Relaxed structures: Sc5GeTe4

Shear strain was applied to Sc5GeTe4 between [100] and [001]. The strain is the decrease of the right angle between them, in hundredths of a radian. Indices refer to the conventional cell of the ordered crystal (I4/m). Only the atoms relaxed in the strained cells.

Sc5GeTe4 (I4/m), relaxed in PBEsol (VASP):
{"group": "I4/m", "cell": {"a": 9.104, "c": 5.723}, "sites": [["Ge", "2b", 0, 0, 0.5], ["Sc", "2a", 0, 0, 0], ["Sc", "8h", 0.0979, 0.7279, 0.5], ["Te", "8h", 0.0911, 0.6931, 0]]}

Sc5GeTe4 (I4/m), +1.5% shear strain between [100] and [001], relaxed in r2SCAN (VASP):
{"group": "P-1", "cell": {"a": 5.802, "b": 7.127, "c": 7.127, "alpha": 80.92, "beta": 66.59, "gamma": 66.59}, "sites": [["Ge", "1d", 0.5, 0, 0], ["Sc", "1a", 0, 0, 0], ["Sc", "2i", 0.2296, 0.3641, 0.1757], ["Sc", "2i", 0.4057, 0.8243, 0.3641], ["Te", "2i", 0.093, 0.2122, 0.6017], ["Te", "2i", 0.3053, 0.6017, 0.7878]]}

Sc5GeTe4 (I4/m), +1.5% shear strain between [100] and [001], relaxed in PBEsol (VASP):
{"group": "P-1", "cell": {"a": 5.723, "b": 7.017, "c": 7.017, "alpha": 80.89, "beta": 66.54, "gamma": 66.54}, "sites": [["Ge", "1d", 0.5, 0, 0], ["Sc", "1a", 0, 0, 0], ["Sc", "2i", 0.2276, 0.37, 0.1743], ["Sc", "2i", 0.4023, 0.8257, 0.3701], ["Te", "2i", 0.091, 0.2158, 0.602], ["Te", "2i", 0.3066, 0.602, 0.7842]]}

Sc5GeTe4 (I4/m), +3% shear strain between [100] and [001], relaxed in r2SCAN (VASP):
{"group": "P-1", "cell": {"a": 5.802, "b": 7.099, "c": 7.099, "alpha": 81.31, "beta": 67.1, "gamma": 67.1}, "sites": [["Ge", "1d", 0.5, 0, 0], ["Sc", "1a", 0, 0, 0], ["Sc", "2i", 0.2295, 0.364, 0.1758], ["Sc", "2i", 0.4058, 0.8242, 0.3641], ["Te", "2i", 0.0929, 0.2122, 0.6017], ["Te", "2i", 0.3049, 0.6017, 0.7878]]}

Sc5GeTe4 (I4/m), +3% shear strain between [100] and [001], relaxed in PBEsol (VASP):
{"group": "P-1", "cell": {"a": 5.723, "b": 6.99, "c": 6.99, "alpha": 81.27, "beta": 67.05, "gamma": 67.05}, "sites": [["Ge", "1d", 0.5, 0, 0], ["Sc", "1a", 0, 0, 0], ["Sc", "2i", 0.2274, 0.37, 0.1744], ["Sc", "2i", 0.4025, 0.8256, 0.3701], ["Te", "2i", 0.0908, 0.2157, 0.602], ["Te", "2i", 0.3063, 0.602, 0.7843]]}

Sc5GeTe4 (I4/m), +4.5% shear strain between [100] and [001], relaxed in r2SCAN (VASP):
{"group": "P-1", "cell": {"a": 5.803, "b": 7.071, "c": 7.071, "alpha": 81.7, "beta": 67.61, "gamma": 67.61}, "sites": [["Ge", "1d", 0.5, 0, 0], ["Sc", "1a", 0, 0, 0], ["Sc", "2i", 0.2294, 0.364, 0.176], ["Sc", "2i", 0.4059, 0.824, 0.3641], ["Te", "2i", 0.093, 0.212, 0.6018], ["Te", "2i", 0.3045, 0.6017, 0.7879]]}

Sc5GeTe4 (I4/m), +4.5% shear strain between [100] and [001], relaxed in PBEsol (VASP):
{"group": "P-1", "cell": {"a": 5.724, "b": 6.962, "c": 6.962, "alpha": 81.66, "beta": 67.56, "gamma": 67.56}, "sites": [["Ge", "1d", 0.5, 0, 0], ["Sc", "1a", 0, 0, 0], ["Sc", "2i", 0.2271, 0.37, 0.1745], ["Sc", "2i", 0.4028, 0.8254, 0.3701], ["Te", "2i", 0.0907, 0.2156, 0.602], ["Te", "2i", 0.306, 0.602, 0.7844]]}
